Computed properties of CaInBr3 (R3m)

CaInBr3 was derived from CaInCl3 (R3m) by replacing Cl by Br.

Method
We optimised the atoms and lattice with plane-wave HSE06 in our DFT code, keeping the symmetry. We then ran G0W0@r2SCAN (VASP) on the result. For comparison we relaxed it with r2SCAN (our DFT code).

Computing times, on virtual CPUs of a shared AMD EPYC server
Method | k-points | One run
HSE06 (our DFT code) | 5×5×5 | 52 s on 2 CPUs
HSE06 (VASP) | 3×3×3 | not given
r2SCAN (our DFT code) | 5×5×5 | 29 s on 1 CPU
TASK (VASP) | 5×5×5 | not given
DD-RSH-CAM (VASP) | 3×3×3 | not given
G0W0@r2SCAN (VASP) | 4×4×4 | not given
QSGW (VASP) | 2×2×2 | not given
RPA@r2SCAN (VASP) | n/a | not given
G0W0+BSE (VASP) | 6×6×6 | not given
One run is the wall time to compute the 5-atom cell from scratch, at fixed geometry with those k-points, plus any analysis of its bands, orbitals and charges, which differs between methods. One run of DD-RSH-CAM (VASP) leaves out the run for its permittivity. Semilocal runs correct the energies, forces and stresses of HSE06 (VASP) for a coarse k-mesh, and a single run's time leaves them out. The time of a method with +BSE in its name includes its semilocal bands and screening, but not the run whose gap it borrows. The RPA's time for a cell covers about twenty starts of its program, on the primitive cell and several k-meshes, which count as one run.

A machine-learned potential finds that this structure, once disturbed, distorts and gains at least 20 meV per atom. The G0W0@r2SCAN gap is rough, as its basis and k-mesh aren't fully converged. The formation energy's elemental references include the Br2 molecule.

Structure
data_CaInBr3
_symmetry_space_group_name_H-M 'R3m'
_symmetry_Int_Tables_number 160
_cell_length_a 8.038
_cell_length_b 8.038
_cell_length_c 10.233
_cell_angle_alpha 90
_cell_angle_beta 90
_cell_angle_gamma 120
loop_
_atom_site_label
_atom_site_fract_x
_atom_site_fract_y
_atom_site_fract_z
Br1 0.3191 0.1595 0.1871
Ca1 0 0 0.0032
In1 0 0 0.4051

Stability
At 0 K, PBEsol in our DFT code finds no imaginary vibration at the zone centre, though the machine-learned potential PET-OMAD-S finds it unstable, with imaginary vibration in a supercell of 40 atoms (down to 32i cm⁻¹). The RPA's numerical error is about 5 meV per atom in a crystal with a clear gap and 15 in one without, or at times three times that, so it doesn't resolve smaller differences. In RPA@r2SCAN (VASP), at the HSE06 geometry, this crystal's formation energy from the elements is −1.745 eV/atom.

Properties
Method | Band gap (eV) | Formation energy (eV/atom) | Volume per atom (Å³) | Bulk modulus (GPa)
HSE06 | 4.50 | −1.643 | 38.17 | 17
G0W0@r2SCAN | 5.74 | n/a | n/a | n/a
r2SCAN | 4.02 | −1.764 | 37.44 | 18

In HSE06 the gap is direct. QSGW tends to overestimate gaps. The self-consistent QSGW in the program VASP gives a band gap of 6.33 eV. Excitons were added by the Bethe-Salpeter equation (G0W0+BSE, in VASP), on PBEsol bands moved rigidly to the gap of G0W0@r2SCAN. In tests, such excitons' binding energies lay up to 35% above those of published calculations. The ions are held still. In a polar crystal their screening weakens the real binding, at times severalfold if it is well under 1 eV. The equation's k-mesh and limited bands can put its refractive index 5% off, or 10% near the absorption edge. Too narrow a borrowed gap puts the excitons too low by as much, and an index too high. In G0W0+BSE, the lowest direct exciton's binding energy is 0.60 eV, the lowest bright exciton's energy is 5.15 eV and the mean refractive index at 589 nm is 1.95. The binding energy counts from the smallest direct gap, and that exciton is bright. The cohesive energies that follow leave out zero-point motion and spin-orbit coupling. Auxiliary-field quantum Monte Carlo (AFQMC, in our DFT code with VASP) gives a cohesive energy of 3.41 ± 0.11 eV/atom at the HSE06 geometry, while PBEsol gives 3.35, r2SCAN gives 3.35, Hartree-Fock gives 2.49 and the RPA on Hartree-Fock's orbitals gives 3.22.